Relaxed structures from a DFT study of W on Al's site in Al2O3 (R-3c)

They can include metastable forms and reference structures, such as a clean host or a free molecule. Learned potentials proposed many of the starting structures, and made any amorphous part.

A periodic cell (Al75O114W, charge -4, atomic moments summing to 0.9 μB), relaxed in r2SCAN:
190
Lattice="7.1392 9.6176 4.3319 11.8987 -1.3739 -4.3319 -4.7595 10.9915 -4.3319" pbc="T T T"
O 7.903 8.261 -7.899
O 5.475 9.708 -7.793
O 8.057 10.957 -7.743
W 7.024 9.385 -6.334
Al 4.736 11.042 -6.263
Al 9.582 10.976 -6.277
Al 7.089 7.038 -5.595
O 8.794 4.201 -5.395
O 6.223 5.413 -5.411
O 10.981 5.465 -5.404
O 4.073 6.771 -5.376
O 1.661 8.327 -5.403
O 11.216 8.353 -5.396
O 8.877 9.642 -5.379
O 3.769 9.672 -5.429
O 1.627 10.871 -5.405
O 11.237 10.9 -5.43
O 6.299 11.133 -5.448
O 3.995 12.494 -5.412
O 8.809 12.455 -5.43
O 10.986 13.736 -5.406
O 6.225 13.753 -5.384
O 8.787 14.98 -5.387
O 8.869 6.714 -5.317
Al 5.041 8.429 -4.951
Al 11.896 4.115 -4.563
Al 0.024 8.218 -4.552
Al 2.367 12.343 -4.557
Al 11.921 12.374 -4.565
Al 9.52 16.463 -4.559
Al 7.138 4.093 -4.547
Al 9.599 8.271 -4.484
Al 7.157 12.345 -4.536
Al 11.876 1.411 -4.1
Al -2.286 9.617 -4.138
Al 2.421 9.562 -4.054
Al 11.946 9.627 -4.084
Al 4.771 13.727 -4.07
Al 9.539 13.724 -4.078
Al 11.862 17.765 -4.142
Al 4.724 5.523 -3.997
Al 9.542 5.488 -4.047
O 6.348 7.46 -4.023
Al 7.094 9.396 -3.838
O 12.732 16.386 -3.38
O 8.051 -0.007 -3.254
O 10.206 1.282 -3.278
O 5.703 4.038 -3.261
O 3.001 5.348 -3.256
O -1.584 11.116 -3.278
O 10.453 12.342 -3.254
O -1.638 13.63 -3.258
O 15.053 15.177 -3.3
O 7.885 2.828 -3.237
O 12.624 2.845 -3.223
O 10.451 4.111 -3.226
O 7.874 5.338 -3.226
O 12.625 5.358 -3.204
O 10.329 6.946 -3.219
O 0.707 6.963 -3.231
O -1.461 8.244 -3.217
O 3.243 8.201 -3.182
O 12.832 8.24 -3.224
O 0.742 9.489 -3.242
O 5.401 9.513 -3.184
O 10.374 9.518 -3.195
O 3.103 11.101 -3.246
O 7.855 11.057 -3.239
O 12.656 11.105 -3.243
O 0.933 12.366 -3.248
O 5.675 12.381 -3.199
O 3.114 13.619 -3.242
O 7.885 13.603 -3.243
O 12.64 13.597 -3.241
O 5.518 15.207 -3.231
O 10.249 15.206 -3.222
O 8.071 16.468 -3.227
O 10.246 17.738 -3.235
O 8.287 8.27 -3.116
O 5.149 6.41 -2.525
Al 4.762 2.732 -2.414
Al 9.534 2.743 -2.379
Al 14.288 2.738 -2.389
Al 7.012 6.825 -2.444
Al -2.433 6.871 -2.387
Al 2.345 6.864 -2.351
Al 11.926 6.862 -2.372
Al 9.525 10.949 -2.408
Al 0.031 10.979 -2.398
Al 4.751 10.982 -2.375
Al 14.288 10.983 -2.407
Al 2.386 15.112 -2.397
Al 7.155 15.087 -2.382
Al 11.957 15.114 -2.388
Al 9.508 19.225 -2.383
Al 4.691 8.183 -1.954
Al 0.004 16.488 -2.001
Al 4.751 -0.024 -1.919
Al 2.345 4.117 -1.95
Al 7.173 4.078 -1.903
Al 11.902 4.107 -1.896
Al -0.025 8.23 -1.905
Al 14.291 8.224 -1.936
Al 7.139 12.319 -1.901
Al 2.39 12.363 -1.92
Al 11.903 12.362 -1.916
Al 16.684 12.355 -1.916
Al 4.77 16.486 -1.91
Al 9.56 16.463 -1.894
Al 9.542 8.209 -1.828
O 4.059 1.501 -1.096
O 6.223 2.728 -1.073
O 1.469 2.754 -1.098
O -0.734 4.006 -1.057
O 4.036 4.023 -1.107
O 8.827 3.982 -1.069
O 1.617 5.578 -1.069
O 15.89 5.59 -1.125
O 8.654 6.799 -1.078
O 13.361 6.854 -1.06
O 6.41 8.097 -1.133
O 15.912 8.128 -1.113
O 3.976 9.729 -1.1
O 8.834 9.731 -1.063
O 13.556 9.71 -1.073
O 1.478 10.986 -1.077
O 6.209 10.979 -1.073
O 11.01 10.994 -1.062
O 15.724 10.988 -1.09
O 13.558 12.229 -1.076
O 4.024 12.255 -1.072
O 8.82 12.263 -1.131
O 1.672 13.835 -1.072
O 6.422 13.831 -1.065
O 11.167 13.85 -1.075
O 3.866 15.08 -1.086
O 8.596 15.099 -1.077
O 1.662 16.341 -1.106
O 6.418 16.357 -1.057
O 4.05 17.961 -1.104
O 6.255 19.21 -1.066
O 11.196 5.588 -1.048
O 1.57 8.129 -1.038
O 11.2 8.112 -1.04
O 6.568 5.473 -0.93
O 3.666 6.957 -0.918
Al 4.799 5.592 -0.476
Al 2.438 1.414 -0.268
Al 16.603 9.613 -0.267
Al 9.541 5.478 -0.211
Al 2.38 9.583 -0.234
Al 11.907 9.609 -0.224
Al 4.764 13.724 -0.224
Al 9.512 13.714 -0.24
Al 2.38 17.783 -0.136
Al 7.131 9.587 -0.049
Al 4.787 2.787 0.244
Al 7.189 6.822 0.224
Al 4.748 10.961 0.224
Al 9.519 10.973 0.226
Al 14.272 10.988 0.237
Al 2.4 15.106 0.241
Al 2.366 6.857 0.326
Al 11.906 6.853 0.276
Al 7.135 15.085 0.268
O 5.494 6.748 1.047
O 7.911 8.26 0.966
O 5.596 9.601 0.973
O 7.913 10.928 0.974
O 5.496 4.207 1.11
O 3.274 5.466 1.107
O 8.113 5.459 1.118
O 10.274 6.747 1.107
O 12.642 8.337 1.098
O 3.085 8.364 1.122
O 10.46 9.602 1.098
O 3.096 10.888 1.083
O 12.637 10.856 1.088
O 5.486 12.454 1.102
O 10.257 12.46 1.075
O 3.31 13.724 1.087
O 8.027 13.695 1.082
O 5.49 14.989 1.103
Al 4.851 8.294 1.891
Al 9.405 8.259 1.897
Al 7.158 12.22 1.902
O 8.869 9.55 3.23
O 6.202 8.199 3.27
O 6.405 11.11 3.294
Al 7.178 9.588 3.935

A periodic cell (Al31O48W, charge +3), relaxed in HSE06:
80
Lattice="-4.7595 -8.2436 0 -9.5189 0 0 -4.7595 -2.7479 -8.6638" pbc="T T T"
Al -9.573 -8.171 -8.487
Al -7.173 -4.208 -8.487
Al -11.804 -4.112 -8.487
Al -14.276 -8.245 -8.429
O -13.338 -9.629 -7.588
O -8.666 -9.614 -7.576
O -15.944 -8.363 -7.588
O -11.183 -8.384 -7.572
O -8.803 -6.762 -7.594
O -13.546 -6.739 -7.588
O -10.97 -5.483 -7.594
O -6.181 -5.496 -7.574
O -13.505 -4.175 -7.576
O -8.777 -4.244 -7.594
O -6.377 -2.697 -7.578
O -11.184 -2.608 -7.573
Al -7.17 -6.868 -6.747
Al -11.877 -6.844 -6.746
Al -9.503 -2.779 -6.746
W -4.757 -2.75 -6.719
Al -9.517 -5.497 -6.256
Al -16.517 -9.558 -6.225
Al -12.017 -9.53 -6.224
Al -14.293 -5.648 -6.224
O -14.948 -9.733 -5.401
O -10.284 -9.739 -5.407
O -7.882 -8.161 -5.437
O -12.653 -8.085 -5.401
O -15.228 -6.92 -5.401
O -10.448 -6.87 -5.424
O -12.64 -5.583 -5.436
O -7.862 -5.619 -5.424
O -10.241 -4.004 -5.425
O -5.462 -4.044 -5.412
O -8.028 -2.751 -5.437
O -12.804 -2.712 -5.411
Al -14.276 -8.245 -4.523
Al -9.505 -8.194 -4.548
Al -11.859 -4.158 -4.548
Al -7.186 -4.139 -4.548
Al -11.901 -6.874 -4.082
Al -7.132 -6.873 -4.082
Al -9.517 -2.744 -4.082
Al -4.758 -2.747 -3.895
O -10.964 -8.248 -3.261
O -8.777 -6.983 -3.251
O -11.174 -5.393 -3.251
O -6.411 -5.375 -3.261
O -8.599 -4.113 -3.251
O -11.174 -2.868 -3.26
O -6.212 -8.247 -3.239
O -13.55 -6.983 -3.238
O -3.832 -4.137 -3.25
O -6.422 -2.858 -3.248
O -8.787 -1.259 -3.239
O -4.016 -1.253 -3.249
Al -9.516 -5.497 -2.427
Al -4.77 -5.514 -2.425
Al -7.146 -1.356 -2.424
Al -2.355 -1.377 -2.424
Al -14.276 -8.245 -1.915
Al -9.496 -8.242 -1.924
Al -11.904 -4.143 -1.924
Al -7.15 -4.107 -1.923
O -7.845 -8.368 -1.071
O -12.619 -8.341 -1.061
O -10.212 -6.762 -1.092
O -5.503 -6.764 -1.061
O -12.838 -5.511 -1.071
O -8.074 -5.468 -1.092
O -10.263 -4.265 -1.092
O -5.496 -4.223 -1.102
O -3.112 -2.655 -1.102
O -7.869 -2.616 -1.071
O -10.427 -1.388 -1.061
O -5.663 -1.373 -1.102
Al -11.835 -6.852 -0.31
Al -7.183 -6.828 -0.308
Al -9.531 -2.813 -0.31
Al -4.757 -2.75 -0.246

A periodic cell (Al31O48W, charge +2, net moment 1 μB), relaxed in HSE06:
80
Lattice="-4.7595 -8.2436 0 -9.5189 0 0 -4.7595 -2.7479 -8.6638" pbc="T T T"
Al -9.536 -8.193 -8.461
Al -7.17 -4.202 -8.492
Al -11.831 -4.119 -8.47
Al -14.274 -8.247 -8.431
O -13.332 -9.625 -7.585
O -8.576 -9.568 -7.616
O -11.169 -8.382 -7.569
O -15.918 -8.346 -7.586
O -13.535 -6.768 -7.587
O -8.787 -6.75 -7.593
O -10.958 -5.491 -7.595
O -6.188 -5.494 -7.582
O -13.477 -4.272 -7.591
O -8.773 -4.237 -7.595
O -6.399 -2.68 -7.611
O -11.169 -2.619 -7.578
Al -7.15 -6.862 -6.745
Al -11.871 -6.849 -6.747
Al -9.504 -2.768 -6.75
W -4.784 -2.762 -6.733
Al -16.557 -9.561 -6.259
Al -9.51 -5.494 -6.26
Al -11.993 -9.531 -6.216
Al -14.267 -5.611 -6.249
O -14.967 -9.729 -5.412
O -10.287 -9.705 -5.379
O -12.647 -8.088 -5.4
O -7.868 -8.144 -5.426
O -15.212 -6.899 -5.408
O -10.44 -6.863 -5.422
O -12.622 -5.594 -5.426
O -7.859 -5.611 -5.423
O -5.462 -4.072 -5.393
O -10.238 -4.003 -5.426
O -12.814 -2.716 -5.417
O -8.029 -2.747 -5.435
Al -9.504 -8.198 -4.557
Al -11.866 -4.147 -4.556
Al -7.17 -4.136 -4.551
Al -14.28 -8.24 -4.539
Al -11.898 -6.867 -4.083
Al -7.13 -6.868 -4.089
Al -9.516 -2.742 -4.09
Al -4.766 -2.738 -3.942
O -10.967 -8.239 -3.251
O -8.779 -6.978 -3.251
O -11.168 -5.383 -3.253
O -6.41 -5.378 -3.252
O -8.596 -4.115 -3.258
O -3.831 -4.123 -3.255
O -11.172 -2.86 -3.264
O -6.21 -8.242 -3.245
O -13.549 -6.979 -3.242
O -6.418 -2.859 -3.244
O -8.787 -1.258 -3.249
O -4.019 -1.251 -3.249
Al -9.515 -5.493 -2.422
Al -4.76 -5.505 -2.417
Al -7.146 -1.36 -2.417
Al -2.36 -1.371 -2.428
Al -14.273 -8.243 -1.921
Al -9.508 -8.238 -1.923
Al -11.894 -4.132 -1.928
Al -7.141 -4.114 -1.926
O -12.621 -8.353 -1.074
O -7.851 -8.363 -1.081
O -10.227 -6.757 -1.087
O -5.495 -6.763 -1.068
O -12.825 -5.495 -1.091
O -8.068 -5.478 -1.094
O -10.249 -4.247 -1.094
O -5.489 -4.232 -1.093
O -7.859 -2.631 -1.089
O -3.112 -2.648 -1.105
O -10.429 -1.386 -1.073
O -5.666 -1.374 -1.097
Al -11.869 -6.856 -0.282
Al -7.17 -6.834 -0.298
Al -9.509 -2.791 -0.284
Al -4.759 -2.752 -0.246

A periodic cell (Al31O48W, charge +1, net moment 2 μB), relaxed in HSE06:
80
Lattice="-4.7595 -8.2436 0 -9.5189 0 0 -4.7595 -2.7479 -8.6638" pbc="T T T"
Al -9.531 -8.202 -8.454
Al -7.168 -4.166 -8.456
Al -11.841 -4.127 -8.461
Al -14.275 -8.245 -8.426
O -13.369 -9.614 -7.579
O -8.538 -9.519 -7.638
O -11.168 -8.37 -7.573
O -15.908 -8.337 -7.581
O -13.541 -6.777 -7.58
O -8.787 -6.746 -7.59
O -10.964 -5.502 -7.591
O -6.198 -5.491 -7.575
O -13.474 -4.316 -7.628
O -8.796 -4.239 -7.589
O -11.175 -2.627 -7.578
O -6.506 -2.648 -7.625
Al -11.883 -6.863 -6.745
Al -7.147 -6.863 -6.744
Al -9.518 -2.761 -6.744
W -4.76 -2.76 -6.741
Al -16.593 -9.572 -6.262
Al -14.276 -5.578 -6.25
Al -9.517 -5.496 -6.26
Al -11.97 -9.575 -6.248
O -14.986 -9.731 -5.409
O -10.292 -9.709 -5.368
O -12.639 -8.113 -5.406
O -7.872 -8.137 -5.42
O -15.21 -6.892 -5.406
O -10.443 -6.868 -5.419
O -12.626 -5.603 -5.42
O -7.868 -5.615 -5.418
O -5.487 -4.076 -5.358
O -10.246 -4.01 -5.42
O -8.054 -2.751 -5.42
O -12.784 -2.719 -5.375
Al -14.279 -8.246 -4.553
Al -9.512 -8.215 -4.558
Al -11.875 -4.142 -4.556
Al -7.169 -4.137 -4.555
Al -11.899 -6.872 -4.088
Al -7.135 -6.872 -4.088
Al -9.519 -2.746 -4.09
Al -4.765 -2.752 -3.975
O -8.787 -6.981 -3.253
O -11.167 -5.385 -3.255
O -8.599 -4.124 -3.255
O -10.974 -8.241 -3.245
O -6.213 -8.246 -3.246
O -13.549 -6.983 -3.247
O -6.414 -5.388 -3.24
O -3.83 -4.126 -3.243
O -11.166 -2.861 -3.245
O -6.418 -2.865 -3.24
O -8.79 -1.261 -3.248
O -4.028 -1.258 -3.245
Al -9.517 -5.497 -2.414
Al -4.756 -5.507 -2.412
Al -7.147 -1.371 -2.414
Al -2.37 -1.369 -2.413
Al -14.276 -8.245 -1.924
Al -9.518 -8.24 -1.925
Al -11.891 -4.123 -1.926
Al -7.14 -4.127 -1.924
O -12.624 -8.356 -1.077
O -7.87 -8.362 -1.097
O -10.239 -6.757 -1.089
O -5.488 -6.765 -1.072
O -12.817 -5.487 -1.105
O -8.065 -5.493 -1.087
O -10.244 -4.242 -1.089
O -5.487 -4.233 -1.089
O -7.858 -2.643 -1.1
O -3.109 -2.642 -1.09
O -10.434 -1.377 -1.071
O -5.673 -1.378 -1.092
Al -11.881 -6.85 -0.27
Al -7.161 -6.863 -0.267
Al -9.506 -2.776 -0.268
Al -4.756 -2.752 -0.241

A periodic cell (Al31O48W, net moment 3 μB), relaxed in HSE06:
80
Lattice="-4.7595 -8.2436 0 -9.5189 0 0 -4.7595 -2.7479 -8.6638" pbc="T T T"
Al -14.276 -8.245 -8.425
Al -9.525 -8.211 -8.446
Al -11.863 -4.132 -8.446
Al -7.161 -4.147 -8.446
O -13.392 -9.604 -7.578
O -8.501 -9.474 -7.635
O -11.169 -8.36 -7.58
O -15.895 -8.329 -7.578
O -13.541 -6.799 -7.579
O -8.784 -6.742 -7.591
O -10.962 -5.509 -7.591
O -6.209 -5.496 -7.58
O -13.468 -4.388 -7.635
O -8.803 -4.238 -7.59
O -11.171 -2.632 -7.581
O -6.581 -2.628 -7.636
Al -11.89 -6.871 -6.744
Al -7.14 -6.866 -6.744
Al -9.52 -2.755 -6.744
W -4.756 -2.75 -6.735
Al -16.612 -9.585 -6.263
Al -11.948 -9.598 -6.263
Al -14.269 -5.552 -6.263
Al -9.517 -5.497 -6.264
O -14.988 -9.729 -5.408
O -12.637 -8.121 -5.408
O -7.868 -8.13 -5.413
O -15.204 -6.887 -5.407
O -10.441 -6.864 -5.417
O -12.621 -5.611 -5.413
O -7.87 -5.615 -5.417
O -10.239 -4.014 -5.418
O -8.062 -2.753 -5.413
O -10.319 -9.674 -5.342
O -5.499 -4.105 -5.343
O -12.732 -2.714 -5.342
Al -14.276 -8.245 -4.559
Al -9.518 -8.218 -4.559
Al -11.873 -4.136 -4.559
Al -7.16 -4.138 -4.559
Al -11.901 -6.871 -4.092
Al -7.135 -6.875 -4.092
Al -9.514 -2.745 -4.092
Al -4.757 -2.749 -4.041
O -8.791 -6.978 -3.256
O -11.163 -5.383 -3.257
O -8.596 -4.128 -3.257
O -10.981 -8.231 -3.231
O -6.213 -8.246 -3.246
O -13.549 -6.983 -3.245
O -6.416 -5.397 -3.231
O -3.827 -4.12 -3.245
O -11.151 -2.86 -3.231
O -6.408 -2.869 -3.245
O -8.788 -1.26 -3.246
O -4.035 -1.258 -3.245
Al -9.517 -5.497 -2.411
Al -4.75 -5.5 -2.413
Al -7.142 -1.381 -2.413
Al -2.378 -1.368 -2.412
Al -14.276 -8.245 -1.91
Al -9.527 -8.243 -1.93
Al -11.889 -4.115 -1.93
Al -7.134 -4.133 -1.93
O -12.625 -8.36 -1.073
O -7.884 -8.359 -1.116
O -10.246 -6.755 -1.091
O -5.485 -6.76 -1.073
O -12.811 -5.48 -1.116
O -8.064 -5.5 -1.091
O -10.24 -4.239 -1.091
O -5.483 -4.234 -1.089
O -7.855 -2.654 -1.117
O -3.11 -2.638 -1.089
O -10.44 -1.374 -1.072
O -5.678 -1.379 -1.089
Al -7.161 -6.876 -0.259
Al -11.889 -6.848 -0.259
Al -9.5 -2.768 -0.259
Al -4.757 -2.749 -0.241

A periodic cell (Al31O48W, charge -1, net moment 2 μB), relaxed in HSE06:
80
Lattice="-4.7595 -8.2436 0 -9.5189 0 0 -4.7595 -2.7479 -8.6638" pbc="T T T"
Al -14.276 -8.245 -8.43
Al -9.521 -8.235 -8.432
Al -11.885 -4.124 -8.432
Al -7.143 -4.132 -8.431
O -13.396 -9.6 -7.583
O -8.489 -9.473 -7.619
O -15.889 -8.328 -7.583
O -11.181 -8.338 -7.604
O -13.543 -6.805 -7.583
O -8.789 -6.744 -7.595
O -10.962 -5.503 -7.595
O -6.222 -5.518 -7.604
O -13.473 -4.399 -7.618
O -8.798 -4.241 -7.595
O -11.145 -2.632 -7.606
O -6.587 -2.618 -7.618
Al -11.895 -6.865 -6.744
Al -7.142 -6.873 -6.744
Al -9.512 -2.753 -6.744
W -4.756 -2.751 -6.586
Al -16.612 -9.591 -6.274
Al -11.942 -9.595 -6.273
Al -14.275 -5.548 -6.273
Al -9.517 -5.497 -6.272
O -14.967 -9.723 -5.415
O -12.653 -8.106 -5.415
O -7.867 -8.128 -5.411
O -15.209 -6.908 -5.415
O -10.448 -6.838 -5.414
O -12.619 -5.612 -5.411
O -7.889 -5.634 -5.414
O -10.213 -4.021 -5.415
O -8.064 -2.754 -5.411
O -10.404 -9.536 -5.339
O -5.577 -4.246 -5.34
O -12.567 -2.711 -5.343
Al -14.276 -8.245 -4.562
Al -9.525 -8.199 -4.564
Al -7.173 -4.154 -4.564
Al -11.852 -4.14 -4.565
Al -11.909 -6.868 -4.097
Al -7.133 -6.884 -4.097
Al -9.508 -2.739 -4.097
Al -4.759 -2.75 -4.111
O -8.793 -6.977 -3.256
O -11.161 -5.381 -3.256
O -8.596 -4.131 -3.256
O -3.826 -4.114 -3.265
O -6.405 -2.873 -3.263
O -4.041 -1.26 -3.265
O -6.213 -8.253 -3.244
O -10.992 -8.207 -3.208
O -13.555 -6.979 -3.243
O -6.432 -5.419 -3.208
O -11.125 -2.863 -3.207
O -8.782 -1.256 -3.244
Al -9.517 -5.497 -2.407
Al -4.752 -5.489 -2.417
Al -7.133 -1.384 -2.417
Al -2.387 -1.375 -2.417
Al -14.276 -8.245 -1.897
Al -9.532 -8.243 -1.934
Al -11.887 -4.11 -1.935
Al -7.131 -4.138 -1.934
O -12.626 -8.363 -1.071
O -7.887 -8.358 -1.122
O -10.248 -6.752 -1.092
O -5.482 -6.76 -1.071
O -12.808 -5.478 -1.122
O -8.065 -5.504 -1.092
O -10.236 -4.238 -1.092
O -5.479 -4.233 -1.096
O -7.855 -2.657 -1.122
O -3.113 -2.635 -1.096
O -10.442 -1.372 -1.07
O -5.68 -1.383 -1.096
Al -11.897 -6.851 -0.248
Al -7.154 -6.881 -0.248
Al -9.499 -2.759 -0.247
Al -4.757 -2.749 -0.246

A periodic cell (Al31O48W, charge -2, net moment 1 μB), relaxed in HSE06:
80
Lattice="-4.7595 -8.2436 0 -9.5189 0 0 -4.7595 -2.7479 -8.6638" pbc="T T T"
Al -14.252 -8.21 -8.446
Al -9.522 -8.163 -8.423
Al -11.811 -4.111 -8.438
Al -7.155 -4.137 -8.424
O -13.406 -9.552 -7.602
O -8.396 -9.318 -7.62
O -15.833 -8.277 -7.599
O -11.175 -8.304 -7.592
O -13.522 -6.8 -7.601
O -8.756 -6.692 -7.605
O -10.93 -5.494 -7.606
O -6.198 -5.489 -7.589
O -13.395 -4.464 -7.633
O -8.806 -4.208 -7.606
O -11.134 -2.598 -7.586
O -6.682 -2.588 -7.638
W -4.716 -2.702 -6.867
Al -11.893 -6.84 -6.742
Al -7.104 -6.85 -6.744
Al -9.495 -2.701 -6.742
Al -11.901 -9.572 -6.268
Al -14.251 -5.492 -6.256
Al -9.495 -5.465 -6.285
Al -16.616 -9.565 -6.246
O -12.577 -5.565 -5.454
O -8.042 -2.743 -5.456
O -14.972 -9.7 -5.426
O -10.287 -9.637 -5.373
O -12.609 -8.09 -5.428
O -7.867 -8.078 -5.448
O -15.184 -6.844 -5.425
O -10.413 -6.83 -5.434
O -7.856 -5.576 -5.435
O -5.493 -4.056 -5.379
O -10.217 -3.99 -5.433
O -12.694 -2.693 -5.352
Al -9.499 -8.196 -4.582
Al -11.854 -4.099 -4.58
Al -7.129 -4.101 -4.587
Al -14.254 -8.211 -4.396
Al -11.886 -6.837 -4.12
Al -7.111 -6.846 -4.119
Al -9.488 -2.707 -4.119
Al -4.73 -2.719 -4.124
O -6.27 -8.214 -3.348
O -13.489 -6.88 -3.349
O -8.782 -6.94 -3.282
O -11.131 -5.344 -3.283
O -8.571 -4.107 -3.284
O -3.809 -4.087 -3.266
O -6.381 -2.832 -3.272
O -8.725 -1.295 -3.349
O -4.014 -1.229 -3.268
O -10.959 -8.197 -3.246
O -6.398 -5.363 -3.246
O -11.124 -2.833 -3.237
Al -4.712 -5.54 -2.452
Al -7.192 -1.326 -2.458
Al -2.301 -1.284 -2.454
Al -9.495 -5.464 -2.439
Al -9.508 -8.235 -1.964
Al -11.887 -4.07 -1.962
Al -7.088 -4.09 -1.967
O -12.526 -8.314 -1.067
O -7.865 -8.322 -1.146
O -10.211 -6.725 -1.115
O -5.518 -6.665 -1.071
O -12.783 -5.453 -1.146
O -8.048 -5.454 -1.116
O -10.226 -4.216 -1.115
O -5.457 -4.196 -1.099
O -7.837 -2.625 -1.145
O -3.095 -2.605 -1.096
O -10.447 -1.415 -1.066
O -5.654 -1.356 -1.099
Al -14.26 -8.21 -0.655
Al -4.733 -2.722 -0.269
Al -11.819 -6.765 -0.237
Al -7.205 -6.829 -0.242
Al -9.463 -2.795 -0.241

A periodic cell (Al31O48W, charge -3), relaxed in HSE06:
80
Lattice="-4.7595 -8.2436 0 -9.5189 0 0 -4.7595 -2.7479 -8.6638" pbc="T T T"
Al -14.246 -8.292 -8.441
Al -9.496 -8.236 -8.434
Al -7.129 -4.163 -8.409
Al -12.087 -3.909 -7.933
O -6.313 -5.621 -7.676
O -13.726 -4.565 -7.746
O -13.299 -9.626 -7.582
O -8.442 -9.439 -7.598
O -11.131 -8.37 -7.584
O -15.871 -8.284 -7.589
O -13.534 -6.9 -7.58
O -8.854 -6.726 -7.596
O -8.801 -4.238 -7.57
O -6.451 -2.674 -7.57
O -10.979 -2.486 -7.629
O -11.04 -5.466 -7.549
Al -7.205 -6.852 -6.754
Al -11.914 -6.933 -6.727
Al -9.444 -2.723 -6.718
W -4.482 -2.908 -6.491
Al -16.54 -9.49 -6.288
Al -14.324 -5.597 -6.323
Al -9.567 -5.48 -6.254
Al -11.827 -9.666 -6.245
O -5.738 -4.331 -5.506
O -14.895 -9.69 -5.418
O -12.582 -8.202 -5.39
O -7.869 -8.041 -5.43
O -15.201 -6.936 -5.402
O -10.436 -6.863 -5.402
O -12.662 -5.791 -5.411
O -7.94 -5.625 -5.408
O -10.31 -3.982 -5.436
O -8.062 -2.764 -5.402
O -10.257 -9.611 -5.335
Al -12.205 -4.035 -5.122
O -12.509 -2.252 -5.068
Al -7.182 -4.154 -4.576
Al -14.22 -8.254 -4.542
Al -9.496 -8.199 -4.536
Al -11.872 -6.86 -4.064
Al -7.116 -6.886 -4.108
Al -9.57 -2.758 -4.07
Al -4.715 -2.684 -4.05
O -8.606 -4.167 -3.293
O -3.835 -4.125 -3.3
O -6.388 -2.887 -3.273
O -10.993 -8.232 -3.186
O -6.211 -8.246 -3.234
O -13.539 -6.997 -3.222
O -8.771 -6.983 -3.244
O -11.144 -5.446 -3.213
O -6.416 -5.43 -3.217
O -8.77 -1.261 -3.208
O -4.052 -1.204 -3.17
O -11.073 -2.816 -3.107
Al -9.526 -5.522 -2.422
Al -4.74 -5.489 -2.421
Al -2.376 -1.376 -2.386
Al -7.127 -1.422 -2.279
Al -11.875 -4.122 -2.076
Al -7.136 -4.167 -1.953
Al -14.263 -8.267 -1.886
Al -9.528 -8.265 -1.895
O -7.914 -2.745 -1.203
O -7.867 -8.358 -1.066
O -10.223 -6.769 -1.08
O -5.462 -6.771 -1.063
O -12.809 -5.472 -1.129
O -8.036 -5.543 -1.096
O -10.237 -4.303 -1.124
O -5.493 -4.242 -1.093
O -3.146 -2.651 -1.109
O -10.466 -1.369 -1.078
O -5.665 -1.387 -1.101
O -12.638 -8.376 -0.981
Al -9.535 -2.834 -0.373
Al -11.877 -6.829 -0.252
Al -7.107 -6.909 -0.212
Al -4.81 -2.719 -0.248

A periodic cell (Al31O48W, charge -4, net moment 1 μB), relaxed in HSE06:
80
Lattice="-4.7595 -8.2436 0 -9.5189 0 0 -4.7595 -2.7479 -8.6638" pbc="T T T"
Al -9.566 -8.219 -8.497
Al -11.928 -4.133 -8.47
Al -7.15 -4.079 -8.474
Al -14.335 -8.274 -8.39
O -8.658 -9.52 -7.792
O -11.08 -2.692 -7.762
O -6.288 -5.561 -7.691
O -13.539 -4.45 -7.735
O -13.394 -9.603 -7.602
O -15.965 -8.371 -7.569
O -11.207 -8.317 -7.646
O -13.572 -6.847 -7.574
O -8.835 -6.743 -7.623
O -11.005 -5.51 -7.613
O -8.819 -4.242 -7.614
O -6.551 -2.586 -7.608
Al -11.94 -6.892 -6.754
Al -7.188 -6.914 -6.781
Al -9.57 -2.724 -6.775
W -4.559 -2.776 -6.518
Al -14.334 -5.551 -6.379
Al -11.941 -9.633 -6.301
Al -9.567 -5.471 -6.287
Al -16.795 -9.709 -5.879
O -14.935 -9.687 -5.495
O -15.249 -6.908 -5.451
O -12.675 -5.672 -5.453
O -5.709 -4.251 -5.539
O -10.325 -3.989 -5.452
O -10.411 -9.546 -5.398
O -12.649 -8.128 -5.446
O -7.937 -8.068 -5.383
O -10.476 -6.823 -5.432
O -7.941 -5.625 -5.447
O -8.116 -2.765 -5.438
Al -12.254 -3.883 -5.134
Al -14.268 -8.241 -4.608
Al -7.187 -4.13 -4.626
Al -9.604 -8.195 -4.543
O -12.006 -2.285 -4.252
Al -7.168 -6.861 -4.116
Al -11.917 -6.768 -4.096
Al -9.614 -2.782 -4.071
Al -4.658 -2.689 -4.027
O -6.227 -8.237 -3.274
O -13.577 -6.962 -3.285
O -8.81 -6.95 -3.256
O -6.42 -5.401 -3.27
O -8.572 -4.173 -3.306
O -6.407 -2.863 -3.312
O -8.788 -1.227 -3.299
O -11.05 -8.168 -3.241
O -11.137 -5.415 -3.199
O -3.844 -4.134 -3.226
O -4.186 -1.147 -3.173
O -10.656 -2.887 -2.637
Al -2.364 -1.499 -2.6
Al -7.16 -1.367 -2.465
Al -9.529 -5.507 -2.382
Al -4.756 -5.482 -2.439
Al -11.844 -4.16 -2.013
Al -7.152 -4.144 -1.996
Al -14.306 -8.221 -1.932
Al -9.554 -8.232 -1.894
O -5.542 -6.72 -1.163
O -7.902 -2.676 -1.196
O -3.139 -2.624 -1.153
O -12.649 -8.37 -1.123
O -7.92 -8.334 -1.092
O -10.263 -6.784 -1.073
O -12.83 -5.477 -1.139
O -8.052 -5.509 -1.124
O -5.515 -4.212 -1.121
O -5.726 -1.421 -1.137
O -10.239 -4.378 -0.981
O -10.45 -1.222 -0.982
Al -9.595 -2.754 -0.411
Al -7.167 -6.877 -0.26
Al -4.759 -2.738 -0.278
Al -11.932 -6.864 -0.164
